Relaxed structures from a DFT study of Sn on Zr's site in ZrO2 (Pca21)

They can include metastable forms and reference structures, such as a clean host or a free molecule. Learned potentials proposed many of the starting structures, and made any amorphous part.

A periodic cell (O64SnZr31, charge +1, net moment 1 μB), relaxed in HSE06:
96
Lattice="10.5722 0 0 5.2861 -10.1442 0 5.2861 0 -10.1948" pbc="T T T"
Zr 16.027 -8.97 -10.177
Zr 13.377 -6.258 -10.174
Zr 10.739 -3.894 -10.191
Zr 15.997 -3.868 -10.182
Zr 8.125 -1.219 -10.189
Sn 10.84 -9.057 -10.09
Zr 18.592 -6.195 -10.13
O 14.687 -9.977 -8.917
O 19.983 -9.968 -8.95
O 12.014 -5.244 -8.911
O 17.283 -5.218 -8.891
O 9.368 -4.899 -8.919
O 14.65 -4.903 -8.912
O 6.762 -0.185 -8.893
O 12.04 -0.158 -8.913
O 11.285 -7.938 -8.379
O 16.591 -7.914 -8.408
O 13.937 -7.282 -8.382
O 8.642 -7.247 -8.366
O 6.003 -2.862 -8.374
O 11.297 -2.865 -8.399
O 8.659 -2.2 -8.377
O 13.938 -2.19 -8.388
Zr 13.08 -8.95 -7.609
Zr 18.349 -8.935 -7.641
Zr 10.405 -6.256 -7.623
Zr 15.69 -6.255 -7.626
Zr 7.769 -3.862 -7.617
Zr 13.049 -3.872 -7.638
Zr 5.126 -1.2 -7.619
Zr 10.431 -1.192 -7.632
O 9.13 -9.968 -6.378
O 14.428 -9.97 -6.367
O 6.486 -5.238 -6.358
O 11.773 -5.238 -6.356
O 9.13 -4.894 -6.361
O 14.411 -4.895 -6.366
O 6.494 -0.169 -6.359
O 11.779 -0.163 -6.363
O 7.206 -7.932 -5.846
O 12.495 -7.934 -5.835
O 9.853 -7.272 -5.823
O 15.133 -7.271 -5.836
O 7.204 -2.859 -5.835
O 12.489 -2.856 -5.841
O 4.559 -2.195 -5.832
O 9.853 -2.204 -5.835
Zr 10.733 -8.959 -5.087
Zr 16.025 -8.951 -5.095
Zr 8.097 -6.262 -5.094
Zr 13.366 -6.249 -5.092
Zr 5.447 -3.868 -5.102
Zr 10.734 -3.88 -5.079
Zr 8.095 -1.182 -5.094
Zr 13.372 -1.181 -5.091
O 9.361 -9.969 -3.82
O 14.65 -9.97 -3.83
O 6.714 -5.245 -3.819
O 12.015 -5.246 -3.802
O 9.364 -4.903 -3.812
O 14.653 -4.885 -3.834
O 6.721 -0.179 -3.819
O 12.007 -0.171 -3.805
O 6.014 -7.927 -3.308
O 11.298 -7.94 -3.282
O 8.64 -7.28 -3.277
O 13.962 -7.276 -3.283
O 6.002 -2.872 -3.288
O 11.293 -2.872 -3.276
O 3.355 -2.207 -3.284
O 8.648 -2.211 -3.294
Zr 13.065 -8.967 -2.564
Zr 5.144 -6.223 -2.635
Zr 5.118 -1.188 -2.552
Zr 7.756 -8.959 -2.544
Zr 10.402 -6.266 -2.542
Zr 7.766 -3.876 -2.543
Zr 13.047 -3.884 -2.529
Zr 10.399 -1.183 -2.549
O 9.12 -9.982 -1.267
O 14.4 -9.994 -1.295
O 6.451 -5.283 -1.263
O 3.839 -4.984 -1.273
O 9.107 -4.914 -1.262
O 6.48 -0.156 -1.269
O 11.743 -5.24 -1.245
O 1.196 -0.19 -1.248
O 4.568 -2.228 -0.755
O 7.138 -7.933 -0.724
O 12.603 -7.912 -0.745
O 4.538 -7.424 -0.735
O 9.852 -7.302 -0.738
O 1.934 -2.889 -0.72
O 7.208 -2.88 -0.745
O 9.847 -2.211 -0.748
Zr 8.09 -1.187 -0.009

A periodic cell (O64SnZr31, charge +2), relaxed in DD-RSH-CAM:
96
Lattice="10.5722 0 0 5.2861 -10.1442 0 5.2861 0 -10.1948" pbc="T T T"
Zr 16.012 -8.941 -10.169
Zr 10.721 -3.892 -10.16
Zr 15.996 -3.816 -10.161
Zr 8.125 -1.215 -10.177
Zr 13.33 -1.202 -10.153
Zr 18.484 -6.187 -10.081
Zr 13.431 -6.121 -10.127
Sn 10.706 -9.236 -10.003
O 14.69 -9.986 -8.908
O 11.998 -5.233 -8.893
O 17.272 -5.18 -8.858
O 9.356 -4.921 -8.899
O 14.658 -4.904 -8.892
O 6.752 -0.215 -8.885
O 12.028 -0.128 -8.893
O 19.931 -10.062 -8.833
O 16.618 -7.85 -8.476
O 8.718 -7.354 -8.548
O 11.301 -7.984 -8.434
O 13.937 -7.298 -8.433
O 6.003 -2.85 -8.368
O 11.292 -2.841 -8.42
O 8.665 -2.222 -8.407
O 13.923 -2.248 -8.387
Zr 13.061 -8.94 -7.606
Zr 18.336 -8.944 -7.617
Zr 10.399 -6.291 -7.638
Zr 15.673 -6.269 -7.591
Zr 13.014 -3.873 -7.589
Zr 7.773 -3.847 -7.581
Zr 10.402 -1.199 -7.606
Zr 5.108 -1.256 -7.536
O 11.731 -0.152 -6.351
O 9.074 -10.008 -6.329
O 14.378 -9.998 -6.346
O 6.44 -5.215 -6.341
O 11.715 -5.238 -6.338
O 9.086 -4.943 -6.349
O 14.36 -4.932 -6.345
O 6.447 -0.149 -6.338
O 12.461 -7.904 -5.874
O 17.734 -7.887 -5.942
O 9.796 -7.338 -5.925
O 15.087 -7.313 -5.873
O 7.166 -2.82 -5.853
O 12.445 -2.849 -5.851
O 9.81 -2.246 -5.852
O 4.509 -2.244 -5.826
Zr 10.721 -8.946 -5.079
Zr 16.002 -8.948 -5.091
Zr 8.081 -6.29 -5.089
Zr 13.353 -6.271 -5.054
Zr 5.439 -3.875 -5.077
Zr 10.714 -3.885 -5.057
Zr 8.078 -1.179 -5.058
Zr 13.345 -1.214 -5.068
O 9.37 -9.988 -3.801
O 14.68 -9.984 -3.788
O 6.736 -5.222 -3.811
O 12.041 -5.226 -3.774
O 9.379 -4.926 -3.794
O 14.675 -4.889 -3.81
O 12.018 -0.172 -3.801
O 6.731 -0.148 -3.8
O 6.113 -7.881 -3.444
O 8.705 -7.335 -3.366
O 11.338 -7.884 -3.336
O 14.035 -7.313 -3.274
O 11.316 -2.853 -3.276
O 6.028 -2.833 -3.315
O 3.365 -2.233 -3.289
O 8.675 -2.201 -3.284
Zr 5.226 -6.215 -2.658
Zr 7.792 -8.996 -2.62
Zr 13.055 -8.941 -2.536
Zr 10.399 -6.267 -2.53
Zr 13.062 -3.896 -2.498
Zr 7.762 -3.846 -2.525
Zr 5.123 -1.195 -2.53
Zr 10.41 -1.196 -2.526
O 9.088 -9.981 -1.257
O 6.477 -5.157 -1.285
O 14.398 -9.919 -1.189
O 3.83 -5.172 -1.247
O 11.699 -5.21 -1.222
O 9.126 -4.848 -1.24
O 1.196 -0.107 -1.237
O 6.449 -0.133 -1.25
O 7.042 -7.708 -0.909
O 5.609 -7.539 -0.878
O 12.525 -7.865 -0.796
O 9.729 -7.322 -0.789
O 7.186 -2.828 -0.757
O 4.53 -2.28 -0.791
O 1.918 -2.869 -0.731
O 9.847 -2.157 -0.728

A periodic cell (O64SnZr31), relaxed in DD-RSH-CAM:
96
Lattice="10.5722 0 0 5.2861 -10.1442 0 5.2861 0 -10.1948" pbc="T T T"
Zr 16.013 -8.947 -10.169
Zr 13.377 -6.253 -10.163
Zr 18.658 -6.291 -10.156
Zr 10.732 -3.885 -10.172
Zr 16.018 -3.877 -10.179
Zr 8.089 -1.207 -10.162
Zr 13.36 -1.198 -10.192
Sn 10.817 -8.905 -10.096
O 20.017 -9.958 -8.981
O 14.699 -9.999 -8.904
O 12.049 -5.211 -8.895
O 17.328 -5.222 -8.899
O 9.404 -4.916 -8.895
O 14.69 -4.909 -8.897
O 6.778 -0.133 -8.889
O 12.057 -0.142 -8.903
O 11.322 -7.892 -8.375
O 16.6 -7.907 -8.408
O 8.659 -7.279 -8.378
O 13.961 -7.296 -8.405
O 6.036 -2.833 -8.417
O 11.321 -2.836 -8.415
O 8.674 -2.23 -8.407
O 13.96 -2.199 -8.401
Zr 13.089 -8.941 -7.599
Zr 18.347 -8.939 -7.629
Zr 15.704 -6.263 -7.618
Zr 10.414 -6.248 -7.603
Zr 7.774 -3.878 -7.618
Zr 13.065 -3.861 -7.618
Zr 5.137 -1.189 -7.639
Zr 10.426 -1.197 -7.62
O 9.113 -9.993 -6.389
O 14.404 -9.996 -6.359
O 6.46 -5.223 -6.353
O 6.47 -0.152 -6.357
O 11.754 -0.152 -6.352
O 11.749 -5.21 -6.348
O 9.103 -4.918 -6.345
O 14.394 -4.917 -6.347
O 7.198 -7.92 -5.859
O 12.487 -7.914 -5.852
O 15.125 -7.306 -5.86
O 7.196 -2.845 -5.859
O 12.482 -2.836 -5.861
O 4.556 -2.225 -5.865
O 9.843 -2.232 -5.865
O 9.84 -7.297 -5.844
Zr 10.737 -8.951 -5.077
Zr 16.02 -8.955 -5.076
Zr 8.087 -6.271 -5.07
Zr 13.38 -6.264 -5.066
Zr 5.446 -3.873 -5.073
Zr 10.734 -3.87 -5.058
Zr 8.092 -1.199 -5.078
Zr 13.38 -1.19 -5.085
O 9.393 -9.996 -3.821
O 14.688 -10.001 -3.832
O 6.754 -5.228 -3.802
O 12.047 -5.226 -3.801
O 9.401 -4.934 -3.803
O 14.692 -4.931 -3.8
O 6.748 -0.162 -3.808
O 12.043 -0.164 -3.791
O 6.022 -7.919 -3.314
O 11.295 -7.919 -3.316
O 8.653 -7.306 -3.3
O 13.952 -7.31 -3.307
O 11.306 -2.85 -3.299
O 6.019 -2.847 -3.31
O 8.665 -2.251 -3.333
O 3.378 -2.243 -3.326
Zr 7.753 -8.951 -2.523
Zr 13.049 -8.964 -2.526
Zr 5.126 -6.289 -2.517
Zr 10.411 -6.277 -2.521
Zr 7.77 -3.883 -2.527
Zr 13.056 -3.885 -2.521
Zr 5.111 -1.203 -2.531
Zr 10.388 -1.191 -2.519
O 14.287 -10.091 -1.337
O 9.066 -10.013 -1.263
O 6.453 -5.236 -1.253
O 11.739 -5.225 -1.256
O 3.814 -4.966 -1.252
O 9.1 -4.926 -1.255
O 6.407 -0.152 -1.256
O 1.101 -0.105 -1.23
O 12.47 -7.919 -0.76
O 9.828 -7.307 -0.759
O 7.182 -2.85 -0.772
O 1.905 -2.836 -0.769
O 4.538 -2.251 -0.768
O 9.826 -2.252 -0.765
O 7.197 -7.908 -0.743
O 4.541 -7.366 -0.741

A periodic cell (O64SnZr31, charge -1, net moment 1 μB), relaxed in DD-RSH-CAM:
96
Lattice="10.5722 0 0 5.2861 -10.1442 0 5.2861 0 -10.1948" pbc="T T T"
Zr 16.01 -8.951 -10.18
Zr 13.391 -6.251 -10.177
Zr 18.665 -6.258 -10.182
Zr 10.723 -3.874 -10.185
Zr 16.026 -3.885 -10.17
Zr 8.075 -1.176 -10.192
Zr 13.362 -1.202 -10.177
Sn 10.758 -8.856 -10.099
O 14.672 -9.987 -8.912
O 19.892 -10.022 -8.868
O 12.031 -5.227 -8.913
O 17.319 -5.23 -8.897
O 9.385 -4.904 -8.907
O 14.683 -4.924 -8.904
O 6.774 -0.183 -8.858
O 12.007 -0.166 -8.92
O 16.597 -7.925 -8.401
O 8.666 -7.291 -8.394
O 13.961 -7.303 -8.408
O 6.014 -2.853 -8.393
O 11.306 -2.85 -8.408
O 13.953 -2.256 -8.399
O 8.664 -2.231 -8.4
O 11.338 -7.891 -8.296
Zr 13.065 -8.955 -7.608
Zr 18.339 -8.966 -7.646
Zr 15.704 -6.27 -7.628
Zr 10.396 -6.242 -7.61
Zr 7.765 -3.874 -7.63
Zr 13.051 -3.884 -7.626
Zr 5.122 -1.188 -7.628
Zr 10.404 -1.195 -7.646
O 14.404 -9.999 -6.362
O 6.459 -5.227 -6.355
O 9.098 -4.917 -6.353
O 14.39 -4.923 -6.361
O 11.757 -0.16 -6.381
O 9.113 -9.98 -6.343
O 11.748 -5.224 -6.348
O 6.463 -0.155 -6.34
O 7.207 -7.922 -5.858
O 15.131 -7.299 -5.859
O 7.197 -2.848 -5.855
O 4.555 -2.225 -5.852
O 9.847 -2.229 -5.866
O 12.504 -7.939 -5.805
O 9.849 -7.287 -5.836
O 12.486 -2.849 -5.849
Zr 10.734 -8.952 -5.072
Zr 16.03 -8.958 -5.09
Zr 8.092 -6.276 -5.07
Zr 13.385 -6.269 -5.066
Zr 5.449 -3.879 -5.08
Zr 10.73 -3.87 -5.066
Zr 8.098 -1.2 -5.077
Zr 13.38 -1.19 -5.082
O 12.038 -0.137 -3.852
O 9.396 -9.998 -3.806
O 14.689 -9.991 -3.832
O 6.761 -5.217 -3.815
O 12.042 -5.225 -3.807
O 9.402 -4.926 -3.81
O 14.682 -4.918 -3.817
O 6.75 -0.168 -3.807
O 6.018 -7.915 -3.313
O 11.296 -7.927 -3.296
O 8.668 -7.3 -3.308
O 13.947 -7.299 -3.299
O 6.011 -2.846 -3.309
O 11.301 -2.848 -3.299
O 8.666 -2.253 -3.341
O 3.369 -2.221 -3.305
Zr 7.762 -8.967 -2.528
Zr 13.049 -8.97 -2.533
Zr 5.124 -6.263 -2.528
Zr 10.414 -6.27 -2.53
Zr 7.768 -3.876 -2.534
Zr 13.048 -3.869 -2.522
Zr 5.126 -1.189 -2.525
Zr 10.411 -1.18 -2.508
O 14.283 -10.127 -1.36
O 9.128 -9.963 -1.257
O 6.466 -5.208 -1.268
O 11.757 -5.237 -1.261
O 3.819 -4.867 -1.266
O 9.11 -4.913 -1.267
O 1.286 -0.26 -1.323
O 6.428 -0.146 -1.261
O 7.248 -7.883 -0.785
O 4.534 -7.173 -0.76
O 7.184 -2.847 -0.771
O 4.549 -2.21 -0.756
O 12.5 -7.936 -0.748
O 9.869 -7.274 -0.749
O 1.92 -2.881 -0.725
O 9.846 -2.248 -0.75

A periodic cell (O64SnZr31, charge -2), relaxed in DD-RSH-CAM:
96
Lattice="10.5722 0 0 5.2861 -10.1442 0 5.2861 0 -10.1948" pbc="T T T"
Zr 16.005 -8.943 -10.183
Zr 13.397 -6.249 -10.187
Zr 16.027 -3.879 -10.159
Zr 13.346 -1.211 -10.156
Sn 10.688 -8.817 -10.113
O 14.662 -9.986 -8.911
O 12.022 -5.238 -8.92
O 17.311 -5.237 -8.891
O 9.371 -4.905 -8.915
O 14.688 -4.943 -8.909
O 11.96 -0.184 -8.93
O 19.793 -10.101 -8.787
O 6.798 -0.253 -8.801
O 16.603 -7.934 -8.391
O 8.689 -7.317 -8.425
O 13.971 -7.322 -8.424
O 6.004 -2.873 -8.372
O 11.305 -2.861 -8.411
O 8.678 -2.252 -8.396
O 13.961 -2.327 -8.416
O 11.371 -7.881 -8.174
Zr 18.336 -8.989 -7.656
Zr 10.394 -1.203 -7.659
Zr 13.05 -8.97 -7.607
Zr 15.7 -6.28 -7.633
Zr 10.385 -6.248 -7.608
Zr 7.759 -3.875 -7.636
Zr 13.047 -3.908 -7.627
Zr 5.121 -1.189 -7.625
O 14.41 -10.007 -6.36
O 6.455 -5.231 -6.356
O 9.095 -4.915 -6.354
O 14.39 -4.93 -6.366
O 11.759 -0.164 -6.399
O 9.118 -9.966 -6.301
O 11.74 -5.234 -6.343
O 6.456 -0.162 -6.315
O 7.207 -7.921 -5.864
O 15.132 -7.299 -5.861
O 7.197 -2.844 -5.857
O 4.554 -2.225 -5.852
O 9.847 -2.232 -5.865
O 9.854 -7.273 -5.824
O 12.488 -2.855 -5.844
O 12.528 -7.965 -5.748
Zr 16.033 -8.962 -5.094
Zr 10.732 -8.947 -5.071
Zr 8.094 -6.283 -5.071
Zr 13.382 -6.273 -5.063
Zr 5.452 -3.877 -5.088
Zr 10.729 -3.867 -5.066
Zr 8.098 -1.195 -5.073
Zr 13.377 -1.187 -5.076
O 12.033 -0.119 -3.885
O 9.4 -9.995 -3.788
O 14.693 -9.984 -3.83
O 6.77 -5.203 -3.827
O 12.037 -5.225 -3.802
O 9.403 -4.921 -3.814
O 14.682 -4.91 -3.831
O 6.75 -0.17 -3.793
O 8.667 -2.257 -3.356
O 6.02 -7.904 -3.325
O 11.292 -7.931 -3.278
O 8.687 -7.305 -3.331
O 13.947 -7.286 -3.301
O 6.007 -2.842 -3.314
O 11.288 -2.838 -3.298
O 3.362 -2.209 -3.3
Zr 7.767 -8.972 -2.529
Zr 13.046 -8.963 -2.532
Zr 10.415 -6.265 -2.536
Zr 5.128 -6.244 -2.544
Zr 7.769 -3.872 -2.54
Zr 13.04 -3.85 -2.523
Zr 5.13 -1.182 -2.516
Zr 10.406 -1.174 -2.49
O 1.388 -0.366 -1.401
O 8.942 -0.047 -1.386
O 6.469 -5.18 -1.289
O 11.766 -5.237 -1.264
O 9.117 -4.901 -1.273
O 3.822 -4.769 -1.279
O 6.413 -0.131 -1.263
O 9.154 -9.92 -1.246
O 7.31 -7.829 -0.864
O 4.516 -7.031 -0.801
O 7.177 -2.839 -0.78
O 12.531 -7.945 -0.737
O 9.908 -7.241 -0.742
O 1.923 -2.902 -0.696
O 4.56 -2.179 -0.74
O 9.855 -2.245 -0.738
Zr 13.379 -6.229 -0.013
Zr 5.425 -3.877 -0.002
Zr 2.785 -1.163 -0.005

A periodic cell (O64SnZr31, charge +1, net moment 1 μB), relaxed in DD-RSH-CAM:
96
Lattice="10.5722 0 0 5.2861 -10.1442 0 5.2861 0 -10.1948" pbc="T T T"
Zr 16.023 -8.961 -10.162
Zr 13.381 -6.265 -10.158
Zr 10.737 -3.889 -10.172
Zr 15.994 -3.862 -10.166
Zr 8.124 -1.224 -10.173
Zr 13.375 -1.192 -10.193
Sn 10.869 -9.047 -10.063
Zr 18.579 -6.212 -10.118
O 20.019 -9.988 -8.953
O 14.723 -10.003 -8.907
O 12.037 -5.226 -8.905
O 17.307 -5.202 -8.883
O 9.394 -4.923 -8.916
O 14.675 -4.919 -8.903
O 6.797 -0.156 -8.883
O 12.075 -0.135 -8.904
O 11.306 -7.908 -8.395
O 16.611 -7.889 -8.433
O 8.656 -7.267 -8.384
O 13.956 -7.304 -8.403
O 6.021 -2.838 -8.398
O 11.314 -2.842 -8.421
O 8.68 -2.228 -8.403
O 13.957 -2.213 -8.413
Zr 13.092 -8.941 -7.588
Zr 18.351 -8.925 -7.622
Zr 10.404 -6.257 -7.605
Zr 15.693 -6.259 -7.613
Zr 7.773 -3.859 -7.606
Zr 13.052 -3.866 -7.627
Zr 5.131 -1.205 -7.609
Zr 10.436 -1.199 -7.614
O 9.106 -9.989 -6.375
O 14.403 -9.991 -6.357
O 6.458 -5.216 -6.351
O 9.103 -4.914 -6.354
O 14.384 -4.915 -6.362
O 6.467 -0.147 -6.352
O 11.753 -0.146 -6.35
O 11.748 -5.217 -6.345
O 7.189 -7.907 -5.866
O 12.481 -7.912 -5.854
O 15.114 -7.295 -5.857
O 7.183 -2.834 -5.863
O 12.472 -2.832 -5.867
O 4.541 -2.218 -5.858
O 9.832 -2.229 -5.858
O 9.831 -7.297 -5.847
Zr 10.73 -8.953 -5.071
Zr 16.021 -8.944 -5.081
Zr 8.092 -6.266 -5.077
Zr 13.363 -6.253 -5.076
Zr 5.446 -3.862 -5.088
Zr 10.731 -3.871 -5.064
Zr 8.089 -1.188 -5.079
Zr 13.365 -1.186 -5.077
O 9.385 -9.99 -3.818
O 14.673 -9.99 -3.827
O 6.731 -5.232 -3.803
O 12.04 -5.225 -3.791
O 9.388 -4.921 -3.806
O 14.676 -4.901 -3.831
O 6.74 -0.164 -3.813
O 12.028 -0.149 -3.793
O 6.031 -7.906 -3.326
O 11.309 -7.912 -3.308
O 8.654 -7.302 -3.3
O 13.977 -7.295 -3.294
O 6.015 -2.85 -3.311
O 11.308 -2.848 -3.299
O 3.372 -2.229 -3.309
O 8.661 -2.234 -3.32
Zr 13.056 -8.964 -2.551
Zr 5.148 -6.22 -2.632
Zr 7.764 -8.954 -2.527
Zr 10.398 -6.269 -2.526
Zr 7.768 -3.87 -2.529
Zr 13.047 -3.875 -2.512
Zr 5.119 -1.191 -2.539
Zr 10.396 -1.188 -2.537
O 9.095 -10.007 -1.262
O 14.363 -10.016 -1.301
O 6.423 -5.268 -1.251
O 3.809 -5.011 -1.271
O 9.078 -4.931 -1.256
O 6.451 -0.14 -1.258
O 11.715 -5.222 -1.237
O 1.164 -0.171 -1.237
O 12.567 -7.897 -0.768
O 9.836 -7.322 -0.763
O 7.191 -2.859 -0.771
O 4.546 -2.257 -0.78
O 9.829 -2.234 -0.775
O 7.148 -7.923 -0.735
O 4.557 -7.442 -0.737
O 1.918 -2.866 -0.741
